Relaxed structures: Ga3PAs2

Shear strain was applied to Ga3PAs2 between [0001] and [1-100]. The strain is the decrease of the right angle between them, in hundredths of a radian. Indices refer to the conventional cell of the ordered crystal (P3m1). On the cubic axes of the simpler crystal in which P and As aren't told apart, [0001] is of the type <111> and [1-100] is of the type <211>. Only the atoms relaxed in the strained cells.

Ga3PAs2 (P3m1), +0.75% shear strain between [0001] and [1-100], relaxed in PBE (VASP):
{"group": "Cm", "cell": {"a": 6.939, "b": 4.006, "c": 9.813, "beta": 90.43}, "sites": [["As", "2a", 0.0003, 0, 0.7469], ["As", "2a", 0.1669, 0.5, 0.0866], ["Ga", "2a", 0.1664, 0.5, 0.3401], ["Ga", "2a", 0.3332, 0, 0.6599], ["Ga", "2a", 0.4998, 0.5, 0.9999], ["P", "2a", 0.3334, 0, 0.4166]]}

Ga3PAs2 (P3m1), +1.5% shear strain between [0001] and [1-100], relaxed in PBE (VASP):
{"group": "Cm", "cell": {"a": 6.939, "b": 4.006, "c": 9.813, "beta": 90.86}, "sites": [["As", "2a", 0.0008, 0, 0.747], ["As", "2a", 0.1671, 0.5, 0.0866], ["Ga", "2a", 0.166, 0.5, 0.3401], ["Ga", "2a", 0.3331, 0, 0.6599], ["Ga", "2a", 0.4995, 0.5, 0.9999], ["P", "2a", 0.3334, 0, 0.4166]]}

Ga3PAs2 (P3m1), +2.25% shear strain between [0001] and [1-100], relaxed in PBE (VASP):
{"group": "Cm", "cell": {"a": 6.94, "b": 4.006, "c": 9.813, "beta": 91.29}, "sites": [["As", "2a", 0.0012, 0, 0.747], ["As", "2a", 0.1673, 0.5, 0.0866], ["Ga", "2a", 0.1657, 0.5, 0.3401], ["Ga", "2a", 0.3331, 0, 0.6598], ["Ga", "2a", 0.4992, 0.5, 0.9999], ["P", "2a", 0.3335, 0, 0.4166]]}
